Computed properties of Al2Ge2Te7 (C2/m)

Al2Ge2Te7 was derived from Sc2Ge2O7 (C2/m) by replacing O by Te, then replacing Sc by Ga, then replacing Ga by Al.

The geometry is from PBEsol (VASP, 500 eV cutoff) under symmetry constraints. Values from the machine-learned potential PET-OMat-S follow a separate relaxation.

Computing times, on virtual CPUs of a shared Intel Xeon server
Method | k-points | One run
PBEsol (VASP) | 5×5×5 | 2.4 min on 4 CPUs
r2SCAN (VASP) | 5×5×5 | 4.8 min on 4 CPUs
HSE06 (VASP) | 3×3×3 | 9.5 min on 16 CPUs
PET-OMat-S | n/a | under 1 s on 1 CPU
One run is the wall time to compute the 11-atom cell from scratch, at fixed geometry with those k-points, plus any analysis of its bands, orbitals and charges, which differs between methods.

An atom moved by 0.8 Å as the cell relaxed, so its bonds may not be those that it was built with. A machine-learned potential finds that this structure, once disturbed, distorts and gains at least 37 meV per atom.

The crystal is monoclinic, C2/m (No. 12), with a = 7.966 Å, b = 11.908 Å, c = 7.044 Å, β = 104.6°. Its sites are Te 2c (0, 0, 1/2), 4i (0.689, 0, 0.167), 8j (0.292, 0.2029, 0.256); Al 4g (0, 0.3048, 0); Ge 4i (0.333, 0, 0.436). Al has 6 Te at 2.74 to 2.86 Å.

Formation energy (eV/atom): PBEsol gives −0.025, PET-OMat-S gives −0.057
Volume per atom (Å³): PBEsol gives 29.39, PET-OMat-S gives 32.34
Bulk modulus (GPa): PET-OMat-S gives 20

It has no band gap in PBEsol.

At 0 K, PET-OMat-S finds a vibration that is very soft or unstable.